SnWSe4 (P-6m2)

This crystal was modelled from SnMoS4 (P-6m2; itself made from MoS2 by substitution) by replacing Mo by W, then replacing S by Se.

How was it computed?
The geometry is from rev-vdW-DF2 (Quantum ESPRESSO, 80 Ry cutoff) under symmetry constraints.

Computing times, on virtual CPUs of a shared server
Method | k-points | One run
rev-vdW-DF2 (Quantum ESPRESSO) | 12×12×3 | 3.2 min on 8 CPUs
One run is the wall time to compute the 6-atom cell from scratch, at fixed geometry with those k-points, plus any analysis of its bands, orbitals and charges, which differs between methods.

The density of states is a broadened average over interpolated bands, and can be 20% or more from the value at the Fermi level itself.

Where are the atoms?
The crystal is hexagonal (P-6m2). Its primitive cell in JSON:
{"lattice_angstrom": [[3.5081, 0.0, 0.0], [-1.754, 3.0381, 0.0], [0.0, 0.0, 12.9925]], "species": ["Se", "Se", "Se", "Se", "W", "Sn"], "fractional": [[0.6667, 0.3333, 0.3763], [0.3333, 0.6667, 0.1395], [0.6667, 0.3333, 0.6237], [0.3333, 0.6667, 0.8605], [0.3333, 0.6667, 0.5], [0.6667, 0.3333, 0.0]]}

What is known of its stability?
At 0 K, local-orbital LDA in the program SIESTA finds no imaginary vibration at the zone centre.

What does the calculation predict?
Formation energy (eV/atom): rev-vdW-DF2 gives −0.225
Volume per atom (Å³): rev-vdW-DF2 gives 23.08
Density of states at E_F (states/eV per atom): rev-vdW-DF2 gives 0.32

It has no band gap in rev-vdW-DF2, and the states at the Fermi level are mainly Se p.